Relaxed structures: Cu2CdSnTe4

In Cu2CdSnTe4 at 1 GPa, every Cu atom was replaced by Ag or Au. Each began in the structure of Cu2CdSnTe4, and the atoms and the lattice relaxed at 1 GPa within its symmetry.

Ag2CdSnTe4 (I-42m), at 1 GPa, relaxed in PBEsol (VASP):
{"group": "I-42m", "cell": {"a": 6.365, "c": 12.694}, "sites": [["Ag", "4d", 0, 0.5, 0.25], ["Cd", "2a", 0, 0, 0], ["Sn", "2b", 0, 0, 0.5], ["Te", "8i", 0.2476, 0.2476, 0.3689]]}

Au2CdSnTe4 (I-42m), at 1 GPa, relaxed in PBEsol (VASP):
{"group": "I-42m", "cell": {"a": 6.37, "c": 12.567}, "sites": [["Au", "4d", 0, 0.5, 0.25], ["Cd", "2a", 0, 0, 0], ["Sn", "2b", 0, 0, 0.5], ["Te", "8i", 0.2496, 0.2496, 0.3661]]}
